Relaxed structures: InGa3As3Bi

Hydrostatic pressure was applied to InGa3As3Bi. The atoms and the lattice relaxed at each pressure.

InGa3As3Bi (Amm2), at 1 GPa, relaxed in PBEsol (VASP):
{"group": "Amm2", "cell": {"a": 4.163, "b": 8.358, "c": 11.824}, "sites": [["As", "2a", 0, 0, 0.3648], ["As", "4e", 0.5, 0.2417, 0.1295], ["Bi", "2a", 0, 0, 0.8745], ["Ga", "2b", 0.5, 0, 0.0139], ["Ga", "4d", 0, 0.2373, 0.2442], ["In", "2b", 0.5, 0, 0.4992]]}

InGa3As3Bi (Amm2), at 2 GPa, relaxed in PBEsol (VASP):
{"group": "Amm2", "cell": {"a": 4.14, "b": 8.315, "c": 11.764}, "sites": [["As", "2a", 0, 0, 0.3648], ["As", "4e", 0.5, 0.2418, 0.1296], ["Bi", "2a", 0, 0, 0.8744], ["Ga", "2b", 0.5, 0, 0.0139], ["Ga", "4d", 0, 0.2374, 0.2442], ["In", "2b", 0.5, 0, 0.4993]]}

InGa3As3Bi (Amm2), at 3 GPa, relaxed in PBEsol (VASP):
{"group": "Amm2", "cell": {"a": 4.12, "b": 8.275, "c": 11.707}, "sites": [["As", "2a", 0, 0, 0.3648], ["As", "4e", 0.5, 0.2419, 0.1296], ["Bi", "2a", 0, 0, 0.8743], ["Ga", "2b", 0.5, 0, 0.0139], ["Ga", "4d", 0, 0.2374, 0.2441], ["In", "2b", 0.5, 0, 0.4994]]}

InGa3As3Bi (Amm2), at 4 GPa, relaxed in PBEsol (VASP):
{"group": "Amm2", "cell": {"a": 4.1, "b": 8.238, "c": 11.654}, "sites": [["As", "2a", 0, 0, 0.3648], ["As", "4e", 0.5, 0.2421, 0.1296], ["Bi", "2a", 0, 0, 0.8742], ["Ga", "2b", 0.5, 0, 0.014], ["Ga", "4d", 0, 0.2375, 0.2441], ["In", "2b", 0.5, 0, 0.4995]]}
